Tetragonal Cd2GeS4 from first principles

Cd2GeS4 was built from Mn2GeSe4 (I-42m) by replacing Se by S, then replacing Mn by Co, then replacing Co by Cd.

How was it computed?
r2SCAN: meta-GGA DFT (our DFT code), gave the structure
HSE06: hybrid DFT (our DFT code), at the r2SCAN geometry
PBEsol: plane-wave DFT (GPAW), relaxed for itself

Computing times, on virtual CPUs of a shared AMD EPYC server
Method | k-points | One run
r2SCAN (our DFT code) | 11×11×11 | 3.5 min on 1 CPU
r2SCAN (GPAW) | 11×11×11 | not given
PBEsol (GPAW) | 11×11×11 | not given
TM (VASP) | 11×11×11 | not given
r2SCAN+rVV10 (our DFT code) | 11×11×11 | 81 s on 1 CPU
r2SCAN0 (VASP) | 3×3×3 | not given
HSE06 (our DFT code) | 10×10×10 | 67 s on 16 CPUs
RPA@r2SCAN (VASP) | n/a | not given
One run is the wall time to compute the 7-atom cell from scratch, at fixed geometry with those k-points, plus any analysis of its bands, orbitals and charges, which differs between methods. Semilocal runs correct the energies, forces and stresses of r2SCAN0 (VASP) for a coarse k-mesh, and a single run's time leaves them out. The RPA's time for a cell covers about twenty starts of its program, on the primitive cell and several k-meshes, which count as one run.

The formation energy's elemental references include the S8 molecule.

What does the calculation predict?
Band gap (eV): r2SCAN gives 2.40, HSE06 gives 3.03, PBEsol gives 1.90
Formation energy (eV/atom): r2SCAN gives −0.662, PBEsol gives −0.521
Volume per atom (Å³): r2SCAN gives 25.41, PBEsol gives 24.49
Harmonic-mean electron mass (m_e): r2SCAN gives 0.243, HSE06 gives 0.241
Harmonic-mean hole mass (m_e): r2SCAN gives 0.86, HSE06 gives 0.84

In r2SCAN the gap is indirect; the valence edge is mainly S p; the conduction edge is mainly Cd s and S s. r2SCAN0 typically makes a semiconductor's gap 0.7 eV too wide. The hybrid r2SCAN0 in the program VASP disagrees on the band gap, giving 4.03 eV.

What is known of its stability?
At 0 K, local-orbital PBEsol in the program CP2K finds no imaginary vibration at the zone centre. The RPA's numerical error is about 5 meV per atom in a crystal with a clear gap and 15 in one without (40 in a magnetic metal), or at times three times that, so it doesn't resolve smaller differences. In RPA@r2SCAN (VASP), at the r2SCAN geometry, this crystal's formation energy from the elements is −0.710 eV/atom.

Where are the atoms?
{"space_group": "I-42m (No. 121)", "abc_angstrom": [5.988, 5.988, 9.92], "angles": [90, 90, 90], "sites": [["Cd", "4d", 0, 0.5, 0.25], ["Ge", "2a", 0, 0, 0], ["S", "8i", 0.2708, 0.2708, 0.3914]]}

Cd has 4 S at 2.55 Å; Ge has 4 S at 2.22 Å.